Relaxed structures: PtNi2CuAl4

In PtNi2CuAl4, every Al atom was replaced by Ti, Co, Ga or Ru. Each began in the structure of PtNi2CuAl4, and the atoms and the lattice relaxed within its symmetry.

PtNi2CuAl4 (P4mm), relaxed in PBEsol:
{"group": "P4mm", "cell": {"a": 2.928, "c": 11.82}, "sites": [["Al", "1a", 0, 0, 0.1429], ["Al", "1a", 0, 0, 0.3778], ["Al", "1a", 0, 0, 0.6124], ["Al", "1a", 0, 0, 0.867], ["Cu", "1b", 0.5, 0.5, 0.7384], ["Ni", "1b", 0.5, 0.5, 0.26], ["Ni", "1b", 0.5, 0.5, 0.4984], ["Pt", "1b", 0.5, 0.5, 0.0031]]}

PtNi2CuAl4 (P4mm), relaxed in HSE06:
{"group": "P4mm", "cell": {"a": 2.933, "c": 11.904}, "sites": [["Al", "1a", 0, 0, 0.1433], ["Al", "1a", 0, 0, 0.3764], ["Al", "1a", 0, 0, 0.6098], ["Al", "1a", 0, 0, 0.8704], ["Cu", "1b", 0.5, 0.5, 0.7388], ["Ni", "1b", 0.5, 0.5, 0.2592], ["Ni", "1b", 0.5, 0.5, 0.4985], ["Pt", "1b", 0.5, 0.5, 0.0036]]}

PtNi2CuTi4 (P4mm), relaxed in PBEsol:
{"group": "P4mm", "cell": {"a": 2.8, "c": 14.008}, "sites": [["Cu", "1b", 0.5, 0.5, 0.7399], ["Ni", "1b", 0.5, 0.5, 0.263], ["Ni", "1b", 0.5, 0.5, 0.493], ["Pt", "1b", 0.5, 0.5, 0.0043], ["Ti", "1a", 0, 0, 0.1409], ["Ti", "1a", 0, 0, 0.3777], ["Ti", "1a", 0, 0, 0.6131], ["Ti", "1a", 0, 0, 0.868]]}

PtNi2CuTi4 (P4mm), relaxed in HSE06:
{"group": "P4mm", "cell": {"a": 2.921, "c": 13.208}, "sites": [["Cu", "1b", 0.5, 0.5, 0.7391], ["Ni", "1b", 0.5, 0.5, 0.2767], ["Ni", "1b", 0.5, 0.5, 0.4902], ["Pt", "1b", 0.5, 0.5, 0.9971], ["Ti", "1a", 0, 0, 0.1412], ["Ti", "1a", 0, 0, 0.3792], ["Ti", "1a", 0, 0, 0.6141], ["Ti", "1a", 0, 0, 0.8624]]}

PtNi2CuCo4 (P4mm), spin-polarized, relaxed in PBEsol:
{"group": "P4mm", "cell": {"a": 2.532, "c": 14.059}, "sites": [["Co", "1a", 0, 0, 0.1383], ["Co", "1a", 0, 0, 0.378], ["Co", "1a", 0, 0, 0.6171], ["Co", "1a", 0, 0, 0.8664], ["Cu", "1b", 0.5, 0.5, 0.7416], ["Ni", "1b", 0.5, 0.5, 0.2584], ["Ni", "1b", 0.5, 0.5, 0.4987], ["Pt", "1b", 0.5, 0.5, 0.0015]]}

PtNi2CuGa4 (P4mm), relaxed in PBEsol:
{"group": "P4mm", "cell": {"a": 2.986, "c": 11.597}, "sites": [["Cu", "1b", 0.5, 0.5, 0.7367], ["Ga", "1a", 0, 0, 0.1436], ["Ga", "1a", 0, 0, 0.3776], ["Ga", "1a", 0, 0, 0.6122], ["Ga", "1a", 0, 0, 0.8665], ["Ni", "1b", 0.5, 0.5, 0.261], ["Ni", "1b", 0.5, 0.5, 0.4984], ["Pt", "1b", 0.5, 0.5, 0.0041]]}

PtNi2CuGa4 (P4mm), relaxed in HSE06:
{"group": "P4mm", "cell": {"a": 2.999, "c": 11.689}, "sites": [["Cu", "1b", 0.5, 0.5, 0.7374], ["Ga", "1a", 0, 0, 0.1433], ["Ga", "1a", 0, 0, 0.3769], ["Ga", "1a", 0, 0, 0.6099], ["Ga", "1a", 0, 0, 0.8693], ["Ni", "1b", 0.5, 0.5, 0.2602], ["Ni", "1b", 0.5, 0.5, 0.4991], ["Pt", "1b", 0.5, 0.5, 0.004]]}

PtNi2CuRu4 (P4mm), relaxed in HSE06:
{"group": "P4mm", "cell": {"a": 2.605, "c": 14.946}, "sites": [["Cu", "1b", 0.5, 0.5, 0.7419], ["Ni", "1b", 0.5, 0.5, 0.2579], ["Ni", "1b", 0.5, 0.5, 0.4961], ["Pt", "1b", 0.5, 0.5, 0.0043], ["Ru", "1a", 0, 0, 0.1406], ["Ru", "1a", 0, 0, 0.3763], ["Ru", "1a", 0, 0, 0.6125], ["Ru", "1a", 0, 0, 0.8704]]}

PtNi2CuTi4 (P4mm), held on the lattice of PtNi2CuAl4, relaxed in r2SCAN:
{"group": "P4mm", "cell": {"a": 2.931, "c": 11.832}, "sites": [["Cu", "1b", 0.5, 0.5, 0.7357], ["Ni", "1b", 0.5, 0.5, 0.2618], ["Ni", "1b", 0.5, 0.5, 0.4999], ["Pt", "1b", 0.5, 0.5, 0.0024], ["Ti", "1a", 0, 0, 0.1419], ["Ti", "1a", 0, 0, 0.3789], ["Ti", "1a", 0, 0, 0.6158], ["Ti", "1a", 0, 0, 0.8636]]}

PtNi2CuTi4 (P4mm), held on the lattice of PtNi2CuAl4, relaxed in PBEsol:
{"group": "P4mm", "cell": {"a": 2.928, "c": 11.82}, "sites": [["Cu", "1b", 0.5, 0.5, 0.7362], ["Ni", "1b", 0.5, 0.5, 0.2621], ["Ni", "1b", 0.5, 0.5, 0.4996], ["Pt", "1b", 0.5, 0.5, 0.0019], ["Ti", "1a", 0, 0, 0.1418], ["Ti", "1a", 0, 0, 0.3789], ["Ti", "1a", 0, 0, 0.6157], ["Ti", "1a", 0, 0, 0.8639]]}

PtNi2CuTi4 (P4mm), held on the lattice of PtNi2CuAl4, relaxed in HSE06:
{"group": "P4mm", "cell": {"a": 2.934, "c": 11.903}, "sites": [["Cu", "1b", 0.5, 0.5, 0.7349], ["Ni", "1b", 0.5, 0.5, 0.2551], ["Ni", "1b", 0.5, 0.5, 0.5038], ["Pt", "1b", 0.5, 0.5, 0.0063], ["Ti", "1a", 0, 0, 0.1415], ["Ti", "1a", 0, 0, 0.3776], ["Ti", "1a", 0, 0, 0.6157], ["Ti", "1a", 0, 0, 0.8652]]}
